Relaxed structures: MnPt3

Films of MnPt3 with (111) faces were cut to different thicknesses. Each has the bulk's composition, and bare surfaces. The in-plane lattice was held at the bulk's, and all atoms relaxed.

The (111) surface of MnPt3 (Pm-3m), 4.5 Å film, spin-polarized, relaxed in PBEsol:
8
Lattice="5.4775 0 0 -2.7387 4.7436 0 0 0 15.2362" pbc="T T F"
Pt 1.396 0.806 6.519
Pt 4.081 0.806 6.519
Pt 2.739 3.132 6.519
Mn 0 3.162 6.485
Pt 0 1.612 8.718
Pt -1.343 3.938 8.718
Pt 1.343 3.938 8.718
Mn 2.739 1.581 8.751

The (111) surface of MnPt3 (Pm-3m), 6.7 Å film, spin-polarized, relaxed in PBEsol:
12
Lattice="5.4775 0 0 -2.7387 4.7436 0 0 0 17.4725" pbc="T T F"
Pt 1.393 0.804 6.519
Pt 4.085 0.804 6.519
Pt 2.739 3.135 6.519
Mn 0 3.162 6.454
Pt 0 1.581 8.736
Mn 2.739 1.581 8.736
Pt -1.369 3.953 8.736
Pt 1.369 3.953 8.736
Mn 0 0 11.018
Pt 2.739 0.027 10.953
Pt 1.393 2.358 10.953
Pt 4.085 2.358 10.953

The (111) surface of MnPt3 (Pm-3m), 8.9 Å film, spin-polarized, relaxed in PBEsol:
16
Lattice="5.4775 0 0 -2.7387 4.7436 0 0 0 19.7087" pbc="T T F"
Pt 1.384 0.799 6.525
Pt 4.093 0.799 6.525
Pt 2.739 3.145 6.525
Mn 0 3.162 6.475
Mn 2.739 1.581 8.694
Pt 0 1.582 8.751
Pt -1.369 3.953 8.751
Pt 1.369 3.953 8.751
Mn 0 0 11.015
Pt 2.739 0 10.958
Pt -1.369 2.372 10.958
Pt 1.369 2.372 10.958
Pt 1.354 0.782 13.183
Pt 4.123 0.782 13.183
Mn 0 3.162 13.234
Pt 2.739 3.18 13.183

The (111) surface of MnPt3 (Pm-3m), 11.2 Å film, spin-polarized, relaxed in PBEsol:
20
Lattice="5.4775 0 0 -2.7387 4.7436 0 0 0 21.9449" pbc="T T F"
Pt 1.384 0.799 6.525
Pt 4.093 0.799 6.525
Pt 2.739 3.145 6.525
Mn 0 3.162 6.484
Mn 2.739 1.581 8.701
Pt 0 1.582 8.759
Pt -1.368 3.953 8.759
Pt 1.368 3.953 8.759
Mn 0 0 10.972
Pt 2.739 0 10.972
Pt -1.369 2.372 10.972
Pt 1.369 2.372 10.972
Pt 1.37 0.791 13.186
Pt 4.107 0.791 13.186
Mn 0 3.162 13.244
Pt 2.739 3.161 13.186
Pt 0 1.598 15.42
Pt -1.354 3.944 15.42
Pt 1.354 3.944 15.42
Mn 2.739 1.581 15.461
